Computed properties of Co2RhNi2Al5 (Amm2)

Co2RhNi2Al5 was built from Co2PtNi2Al5 (Amm2; itself made from NiAl by substitution) by replacing Pt by Rh.

PBEsol: plane-wave DFT (VASP), gave the structure
PET-OMat-S: machine-learned potential, relaxed for itself

Computing times, on virtual CPUs of a shared Intel Xeon server
Method | k-points | One run
PBEsol (VASP) | 11×8×8 | not given
MS1 (VASP) | 11×8×8 | not given
r2SCAN (GPAW) | 11×8×8 | 14 min on 8 CPUs
PET-OMat-S | n/a | under 1 s on 1 CPU
One run is the wall time to compute the 10-atom cell from scratch, at fixed geometry with those k-points, plus any analysis of its bands, orbitals and charges, which differs between methods.

The properties listed below are for a state with no moment on Co or Ni. The density of states is a broadened average over interpolated bands, and can be 20% or more from the value at the Fermi level itself.

The crystal is orthorhombic (Amm2). Its primitive cell in POSCAR format:
Co2RhNi2Al5
1.0
-2.8432 0 0
0 4.0886 0
0 -2.0443 -10.229
Al Co Ni Rh
5 2 2 1
Direct
0.5 0.899 0.7979
0.5 0.2989 0.5978
0.5 0.7042 0.4085
0.5 0.1018 0.2036
0.5 0.4961 0.9922
0 0.8005 0.601
0 0.2014 0.4028
0 0.0006 0.0012
0 0.3969 0.7937
0 0.6006 0.2012

Property | Method and value
Formation energy (eV/atom) | PBEsol gives −0.718, PET-OMat-S gives −0.697
Volume per atom (Å³) | PBEsol gives 11.89, PET-OMat-S gives 12.22
Density of states at E_F (states/eV per atom) | PBEsol gives 0.52

It has no band gap in PBEsol, and the states at the Fermi level are mainly Co d and Ni d.

At 0 K, PET-OMat-S finds almost no stiffness against one strain.